Crystal record: Hf2TiNbC4 (I4/mmm)

This crystal was derived from Hf2TaNbC4 (I4/mmm; itself made from NbC by substitution) by replacing Ta by Ti.

Method
We optimised the atoms and lattice with plane-wave r2SCAN in our DFT code, keeping the symmetry. For comparison we relaxed it with PBEsol (our DFT code) and the machine-learned potential PET-OMat-S.

Computing times, on virtual CPUs of a shared Intel Xeon (Granite Rapids) server
Method | k-points | One run
r2SCAN (our DFT code) | 12×12×12 | 3.9 min on 1 CPU
r2SCAN (VASP) | 12×12×12 | not given
PBEsol (our DFT code) | 12×12×12 | 91 s on 1 CPU
SCAN (VASP) | 12×12×12 | not given
PET-OMat-S | n/a | under 1 s on 1 CPU
One run is the wall time to compute the 8-atom cell from scratch, at fixed geometry with those k-points, plus any analysis of its bands, orbitals and charges, which differs between methods.

The density of states is a broadened average over interpolated bands, and can be 20% or more from the value at the Fermi level itself. The formation energy's elemental references include diamond-cubic C.

Properties
Formation energy (eV/atom): r2SCAN gives −0.993, PBEsol gives −0.878, PET-OMat-S gives −0.844
Volume per atom (Å³): r2SCAN gives 11.61, PBEsol gives 11.36, PET-OMat-S gives 11.70
Bulk modulus (GPa): PBEsol gives 269, PET-OMat-S gives 246
Density of states at E_F (states/eV per atom): r2SCAN gives 0.21, PBEsol gives 0.24
Shear modulus (GPa): PBEsol gives 202, PET-OMat-S gives 177
Debye temperature from elasticity (K): PBEsol gives 658, PET-OMat-S gives 620
Highest phonon at Γ (cm⁻¹): PBEsol gives 704, PET-OMat-S gives 684

It has no band gap in r2SCAN.

Stability
At 0 K, PBEsol finds no imaginary vibration at the zone centre.

Structure
The crystal is tetragonal (I4/mmm). Its primitive cell in extended XYZ format, in Å:
8
Lattice="-2.2673 2.2673 4.5172 2.2673 -2.2673 4.5172 2.2673 2.2673 -4.5172" pbc="T T T"
C 2.267 0 0
C 0 0 2.247
C 0 2.267 0
C 0 0 6.787
Nb 0 0 4.517
Hf 0 2.267 2.259
Hf 2.267 0 2.259
Ti 0 0 0